Relaxed structures: TlInTe2

Films of TlInTe2 were cut with (100) or (101) faces. Each has the bulk's composition, and bare surfaces. The in-plane lattice was held at the bulk's, and all atoms relaxed.

The (100) surface of TlInTe2 (I4/mcm), 12.6 Å film, relaxed in r2SCAN (VASP):
24
Lattice="8.658 0 0 0 7.2805 0 0 0 24.5098" pbc="T T F"
Te 1.577 0 6.402
Te 7.081 3.64 6.402
In 0 1.82 7.839
In 0 5.46 7.839
Tl 4.329 1.82 8.121
Tl 4.329 5.46 8.121
Te 7.129 0 9.44
Te 1.529 3.64 9.44
Te 2.795 0 10.716
Te 5.864 3.64 10.716
Tl 0 1.82 12.255
In 4.329 1.82 12.255
Tl 0 5.46 12.255
In 4.329 5.46 12.255
Te 5.864 0 13.794
Te 2.795 3.64 13.794
Te 1.529 0 15.07
Te 7.129 3.64 15.07
Tl 4.329 1.82 16.388
Tl 4.329 5.46 16.388
In 0 1.82 16.671
In 0 5.46 16.671
Te 7.081 0 18.108
Te 1.577 3.64 18.108

The (100) surface of TlInTe2 (I4/mcm), 12.6 Å film, relaxed in PBEsol (VASP):
24
Lattice="8.4047 0 0 0 7.1337 0 0 0 24.5098" pbc="T T F"
Te 1.574 0 6.521
Te 6.831 3.567 6.521
In 0 1.783 7.985
In 0 5.35 7.985
Tl 4.202 1.783 8.196
Tl 4.202 5.35 8.196
Te 6.859 0 9.593
Te 1.546 3.567 9.593
Te 2.656 0 10.691
Te 5.749 3.567 10.691
Tl 0 1.783 12.255
In 4.202 1.783 12.255
Tl 0 5.35 12.255
In 4.202 5.35 12.255
Te 5.749 0 13.819
Te 2.656 3.567 13.819
Te 1.546 0 14.917
Te 6.859 3.567 14.917
Tl 4.202 1.783 16.314
Tl 4.202 5.35 16.314
In 0 1.783 16.525
In 0 5.35 16.525
Te 6.831 0 17.989
Te 1.574 3.567 17.989

The (101) surface of TlInTe2 (I4/mcm), 10.9 Å film, relaxed in r2SCAN (VASP):
16
Lattice="7.1226 0.0134 0 -1.8733 6.8718 0 0 0 21.8676" pbc="T T F"
Te 2.53 5.31 6.186
Tl -1.497 6.246 6.655
Te 6.366 2.545 7.194
In 3.652 3.145 7.221
Te 2.619 1.479 9.176
Tl 0.992 4.819 9.324
In 5.425 1.266 9.554
Te 4.541 5.526 9.934
Te 6.369 2.487 11.934
In -1.638 6.733 12.314
Tl 2.796 3.18 12.543
Te 1.168 6.52 12.691
In 0.135 4.855 14.647
Te 4.544 5.468 14.674
Tl 5.285 1.754 15.213
Te 1.258 2.69 15.682

The (101) surface of TlInTe2 (I4/mcm), 10.9 Å film, relaxed in PBEsol (VASP):
16
Lattice="6.9312 0.0001 0 -1.8356 6.6837 0 0 0 21.8676" pbc="T T F"
Te 2.391 5.35 6.423
Tl -1.358 6.099 6.797
Te -0.691 2.526 7.243
In 3.525 3.133 7.337
Te 2.435 1.4 9.217
In 5.246 1.191 9.541
Tl 0.957 4.643 9.467
Te 4.442 5.296 9.955
Te 6.16 2.474 11.913
In -1.575 6.579 12.327
Tl 2.714 3.127 12.4
Te 1.236 6.369 12.65
In 0.147 4.637 14.531
Te 4.363 5.243 14.625
Tl 5.029 1.67 15.07
Te 1.28 2.419 15.445
